Relaxed structures: GaGeSb

One point defect at a time was put into GaGeSb: Ga-on-Sb antisite; H interstitial. The perfect cell has 24 atoms. Its lattice was held, and the atoms relaxed.

A neutral Ga-on-Sb antisite in GaGeSb (R-3m), 24-atom cell, relaxed in r2SCAN:
{"group": "R3m", "cell": {"a": 8.444, "c": 31.402}, "sites": [["Ga", "3a", 0, 0, 0.0387], ["Ga", "3a", 0, 0, 0.2615], ["Ga", "3a", 0, 0, 0.9603], ["Ga", "9b", 0.0005, 0.5003, 0.0383], ["Ga", "9b", 0.0187, 0.5094, 0.9601], ["Ge", "3a", 0, 0, 0.1829], ["Ge", "3a", 0, 0, 0.8218], ["Ge", "9b", 0.001, 0.5005, 0.1784], ["Ge", "9b", 0.0043, 0.5022, 0.8221], ["Sb", "3a", 0, 0, 0.7364], ["Sb", "9b", 0.0029, 0.5014, 0.2634], ["Sb", "9b", 0.1668, 0.3336, 0.0705]]}

A neutral Ga-on-Sb antisite in GaGeSb (R-3m), 24-atom cell, relaxed in PBEsol:
{"group": "R3m", "cell": {"a": 8.415, "c": 31.335}, "sites": [["Ga", "3a", 0, 0, 0.04], ["Ga", "3a", 0, 0, 0.7387], ["Ga", "3a", 0, 0, 0.9616], ["Ga", "9b", 0, 0.5, 0.9618], ["Ga", "9b", 0.1766, 0.3532, 0.3733], ["Ge", "3a", 0, 0, 0.1778], ["Ge", "3a", 0, 0, 0.8173], ["Ge", "9b", 0.1673, 0.3346, 0.155], ["Ge", "9b", 0.1689, 0.3378, 0.5111], ["Sb", "3a", 0, 0, 0.2632], ["Sb", "9b", 0.0003, 0.5002, 0.2627], ["Sb", "9b", 0.1686, 0.3371, 0.0699]]}

A neutral H interstitial in GaGeSb (R-3m), 24-atom cell, relaxed in r2SCAN:
25
Lattice="8.4443 0 0 -4.2221 -7.3129 0 4.2221 2.4377 -10.4672" pbc="T T T"
Ga -0.003 -4.82 -9.206
Ga 4.219 -4.68 -9.228
Ga 2.091 -1.15 -9.25
Ga 6.346 -1.15 -9.25
Sb 8.441 0.155 -8.34
Sb 2.08 -3.562 -8.187
Sb 6.357 -3.562 -8.187
Sb 4.219 0.045 -8.242
H 8.441 -2.19 -6.532
Ge 8.441 -0.738 -5.875
Ge 4.219 0.059 -5.581
Ge 2.227 -3.695 -5.53
Ge 6.21 -3.695 -5.53
Ge 4.219 -5.128 -4.912
Ge -0.003 -4.795 -4.898
Ge 2.2 -1.256 -4.825
Ge 6.238 -1.256 -4.825
Sb 4.219 -4.791 -2.258
Sb -0.003 -4.826 -2.246
Sb 2.1 -1.156 -2.182
Sb 6.338 -1.156 -2.182
Ga 2.094 -3.617 -1.221
Ga 6.343 -3.617 -1.221
Ga 4.219 0.068 -1.206
Ga 8.441 0.114 -1.189

A neutral H interstitial in GaGeSb (R-3m), 24-atom cell, relaxed in PBEsol:
25
Lattice="8.4146 0 0 -4.2073 -7.2872 0 4.2073 2.4291 -10.445" pbc="T T T"
Ga -0.003 -4.808 -9.18
Ga 4.204 -4.617 -9.205
Ga 2.071 -1.134 -9.229
Ga 6.337 -1.134 -9.229
Sb 8.411 0.189 -8.311
Sb 4.204 0.038 -8.219
Sb 2.057 -3.533 -8.148
Sb 6.351 -3.533 -8.148
H 8.411 -2.243 -6.557
Ge 8.411 -0.773 -5.872
Ge 4.204 0.072 -5.56
Ge 2.244 -3.691 -5.497
Ge 6.164 -3.691 -5.497
Ge 4.204 -5.195 -4.93
Ge -0.003 -4.756 -4.909
Ge 2.198 -1.256 -4.816
Ge 6.21 -1.256 -4.816
Sb -0.003 -4.808 -2.253
Sb 4.204 -4.763 -2.279
Sb 2.084 -1.147 -2.174
Sb 6.324 -1.147 -2.174
Ga 2.087 -3.604 -1.22
Ga 6.321 -3.604 -1.22
Ga 4.204 0.069 -1.203
Ga 8.411 0.139 -1.181
